Relaxed structures: MgMoPt6

One point defect at a time was put into MgMoPt6: Mo-on-Pt antisite (next to 4 Mg and 8 Pt); Pt vacancy (next to 4 Mo and 8 Pt); Mg-on-Pt antisite (next to 4 Mo and 8 Pt). The perfect cell has 32 atoms. Its lattice was held, and the atoms relaxed.

MgMoPt6 (P4/mmm), relaxed in PBEsol (VASP):
{"group": "P4/mmm", "cell": {"a": 3.912, "c": 7.83}, "sites": [["Mg", "1a", 0, 0, 0], ["Mo", "1b", 0, 0, 0.5], ["Pt", "1c", 0.5, 0.5, 0], ["Pt", "1d", 0.5, 0.5, 0.5], ["Pt", "4i", 0, 0.5, 0.2569]]}

MgMoPt6 (P4/mmm), relaxed in LDA (our DFT code):
{"group": "P4/mmm", "cell": {"a": 3.887, "c": 7.78}, "sites": [["Mg", "1a", 0, 0, 0], ["Mo", "1b", 0, 0, 0.5], ["Pt", "1c", 0.5, 0.5, 0], ["Pt", "1d", 0.5, 0.5, 0.5], ["Pt", "4i", 0, 0.5, 0.2564]]}

A neutral Mo-on-Pt antisite (next to 4 Mg and 8 Pt) in MgMoPt6 (P4/mmm), 32-atom cell, relaxed in r2SCAN (our DFT code):
{"group": "I4/mmm", "cell": {"a": 7.864, "c": 15.744}, "sites": [["Mg", "8h", 0.241, 0.241, 0.5], ["Mo", "2a", 0, 0, 0], ["Mo", "8f", 0.25, 0.25, 0.25], ["Pt", "2b", 0, 0, 0.5], ["Pt", "4c", 0, 0.5, 0], ["Pt", "4d", 0, 0.5, 0.25], ["Pt", "4e", 0, 0, 0.2494], ["Pt", "16n", 0, 0.2491, 0.124], ["Pt", "16n", 0, 0.2504, 0.3701]]}

A neutral Mo-on-Pt antisite (next to 4 Mg and 8 Pt) in MgMoPt6 (P4/mmm), 32-atom cell, relaxed in PBEsol (VASP):
{"group": "I4/mmm", "cell": {"a": 7.824, "c": 15.661}, "sites": [["Mg", "8h", 0.2416, 0.2416, 0], ["Mo", "2b", 0, 0, 0.5], ["Mo", "8f", 0.25, 0.25, 0.25], ["Pt", "2a", 0, 0, 0], ["Pt", "4c", 0, 0.5, 0], ["Pt", "4d", 0, 0.5, 0.25], ["Pt", "4e", 0, 0, 0.2504], ["Pt", "16n", 0, 0.2491, 0.3756], ["Pt", "16n", 0, 0.2505, 0.1298]]}

A neutral Mo-on-Pt antisite (next to 4 Mg and 8 Pt) in MgMoPt6 (P4/mmm), 32-atom cell, relaxed in LDA (our DFT code):
{"group": "I4/mmm", "cell": {"a": 7.773, "c": 15.559}, "sites": [["Mg", "8h", 0.2416, 0.2416, 0], ["Mo", "2b", 0, 0, 0.5], ["Mo", "8f", 0.25, 0.25, 0.25], ["Pt", "2a", 0, 0, 0], ["Pt", "4c", 0, 0.5, 0], ["Pt", "4d", 0, 0.5, 0.25], ["Pt", "4e", 0, 0, 0.2504], ["Pt", "16n", 0, 0.2491, 0.3757], ["Pt", "16n", 0, 0.2505, 0.1295]]}

A neutral Pt vacancy (next to 4 Mo and 8 Pt) in MgMoPt6 (P4/mmm), 32-atom cell, relaxed in r2SCAN (our DFT code):
{"group": "I4/mmm", "cell": {"a": 7.864, "c": 15.744}, "sites": [["Mg", "8f", 0.25, 0.25, 0.25], ["Mo", "8h", 0.2478, 0.2478, 0.5], ["Pt", "2a", 0, 0, 0], ["Pt", "4c", 0, 0.5, 0], ["Pt", "4d", 0, 0.5, 0.25], ["Pt", "4e", 0, 0, 0.2528], ["Pt", "16n", 0, 0.2439, 0.3839], ["Pt", "16n", 0, 0.251, 0.1227]]}

A neutral Pt vacancy (next to 4 Mo and 8 Pt) in MgMoPt6 (P4/mmm), 32-atom cell, relaxed in PBEsol (VASP):
{"group": "I4/mmm", "cell": {"a": 7.824, "c": 15.661}, "sites": [["Mg", "8f", 0.25, 0.25, 0.25], ["Mo", "8h", 0.2477, 0.2477, 0.5], ["Pt", "2a", 0, 0, 0], ["Pt", "4c", 0, 0.5, 0], ["Pt", "4d", 0, 0.5, 0.25], ["Pt", "4e", 0, 0, 0.2525], ["Pt", "16n", 0, 0.244, 0.3835], ["Pt", "16n", 0, 0.251, 0.1224]]}

A neutral Pt vacancy (next to 4 Mo and 8 Pt) in MgMoPt6 (P4/mmm), 32-atom cell, relaxed in LDA (our DFT code):
{"group": "I4/mmm", "cell": {"a": 7.773, "c": 15.559}, "sites": [["Mg", "8f", 0.25, 0.25, 0.25], ["Mo", "8h", 0.2475, 0.2475, 0.5], ["Pt", "2a", 0, 0, 0], ["Pt", "4c", 0, 0.5, 0], ["Pt", "4d", 0, 0.5, 0.25], ["Pt", "4e", 0, 0, 0.2524], ["Pt", "16n", 0, 0.2442, 0.3832], ["Pt", "16n", 0, 0.251, 0.1227]]}

A neutral Mg-on-Pt antisite (next to 4 Mo and 8 Pt) in MgMoPt6 (P4/mmm), 32-atom cell, relaxed in r2SCAN (our DFT code):
{"group": "I4/mmm", "cell": {"a": 7.864, "c": 15.744}, "sites": [["Mg", "2b", 0, 0, 0.5], ["Mg", "8f", 0.25, 0.25, 0.25], ["Mo", "8h", 0.2437, 0.2437, 0], ["Pt", "2a", 0, 0, 0], ["Pt", "4c", 0, 0.5, 0], ["Pt", "4d", 0, 0.5, 0.25], ["Pt", "4e", 0, 0, 0.2532], ["Pt", "16n", 0, 0.2487, 0.3819], ["Pt", "16n", 0, 0.2504, 0.1236]]}

A neutral Mg-on-Pt antisite (next to 4 Mo and 8 Pt) in MgMoPt6 (P4/mmm), 32-atom cell, relaxed in PBEsol (VASP):
{"group": "I4/mmm", "cell": {"a": 7.824, "c": 15.661}, "sites": [["Mg", "2b", 0, 0, 0.5], ["Mg", "8f", 0.25, 0.25, 0.25], ["Mo", "8h", 0.244, 0.244, 0], ["Pt", "2a", 0, 0, 0], ["Pt", "4c", 0, 0.5, 0], ["Pt", "4d", 0, 0.5, 0.25], ["Pt", "4e", 0, 0, 0.2528], ["Pt", "16n", 0, 0.249, 0.3815], ["Pt", "16n", 0, 0.2504, 0.1233]]}

A neutral Mg-on-Pt antisite (next to 4 Mo and 8 Pt) in MgMoPt6 (P4/mmm), 32-atom cell, relaxed in LDA (our DFT code):
{"group": "I4/mmm", "cell": {"a": 7.773, "c": 15.559}, "sites": [["Mg", "2b", 0, 0, 0.5], ["Mg", "8f", 0.25, 0.25, 0.25], ["Mo", "8h", 0.2443, 0.2443, 0], ["Pt", "2a", 0, 0, 0], ["Pt", "4c", 0, 0.5, 0], ["Pt", "4d", 0, 0.5, 0.25], ["Pt", "4e", 0, 0, 0.2528], ["Pt", "16n", 0, 0.2488, 0.3813], ["Pt", "16n", 0, 0.2504, 0.1236]]}
